Computed properties of Ti4GaCuZn6 (P2/c)

This crystal was built from Hf2GaAl3 (R-3m) by replacing Hf by Ti, then replacing Al by Zn, then making a 2 + 2 superlattice of Ga and Cu (11-20) planes ({110} on the underlying cubic axes).

r2SCAN: meta-GGA DFT (our DFT code), gave the structure
HSE06: hybrid DFT (our DFT code), relaxed for itself
PBEsol: plane-wave DFT (our DFT code), relaxed for itself

Computing times, on virtual CPUs of a shared AMD EPYC server
Method | k-points | One run
r2SCAN (our DFT code) | 6×4×3 | 3.9 min on 2 CPUs
r2SCAN (GPAW) | 6×4×3 | not given
PBEsol (our DFT code) | 6×4×3 | 2.5 min on 2 CPUs
r2SCAN (our DFT code, second run) | 6×4×3 | 2.2 min on 2 CPUs
HSE06 (our DFT code) | 6×4×3 | 3.1 min on 16 CPUs
PBEsol+DMFT (w2dynamics) | 8×6×4 | not given
One run is the wall time to compute the 24-atom cell from scratch, at fixed geometry with those k-points, plus any analysis of its bands, orbitals and charges, which differs between methods. DMFT's k-points and times are for primitive cells, which can have fewer atoms, and one run covers its bands and all the iterations of its loop.

r2SCAN tends to overstate a metal's moments. HSE06 tends to make a metal's bands too wide and its moments too large, so a GGA is often nearer to measurement. The density of states is a broadened average over interpolated bands, and can be 20% or more from the value at the Fermi level itself. The spins were started parallel, and another order may lie lower.

data_Ti4GaCuZn6
_symmetry_space_group_name_H-M 'P2/c'
_symmetry_Int_Tables_number 13
_cell_length_a 5.003
_cell_length_b 9.961
_cell_length_c 8.63
_cell_angle_alpha 90
_cell_angle_beta 125.12
_cell_angle_gamma 90
loop_
_atom_site_label
_atom_site_fract_x
_atom_site_fract_y
_atom_site_fract_z
Zn1 0.5 0.5 0
Zn2 0.5 0 0
Zn3 0.5172 0.251 0.0068
Zn4 0.5 0.3753 0.25
Zn5 0.5 0.1252 0.75
Cu1 0 0.3789 0.25
Ga1 0 0.1294 0.75
Ti1 0.1227 0.6236 0.1243
Ti2 0.1217 0.126 0.1235

Property | r2SCAN | HSE06 | PBEsol
Formation energy (eV/atom) | −0.300 | −0.256 | −0.238
Spin moment per atom (μB) | 0.45 | 0.50 | 0.33
Volume per atom (Å³) | 14.66 | 14.99 | 14.33
Density of states within 0.4 eV of E_F (states/eV per atom) | 0.45 | 0.34 | 0.76

It has no band gap in r2SCAN, and the states at the Fermi level are mainly Ti d. It has none in HSE06 either. Dynamical mean-field theory (PBEsol+DMFT in w2dynamics; U = 3.7 eV and J = 0.57 eV on Ti d) describes the paramagnet at 600 K. Such results depend on U and J. The paramagnet is a metal whose quasiparticles are damped, so its mass enhancement is rough. It has a mass enhancement of 1.6 and unscreened d moments of up to 0.8 μB.

At 0 K, the machine-learned potential PET-OMat-S finds no imaginary vibration in a supercell of 48 atoms.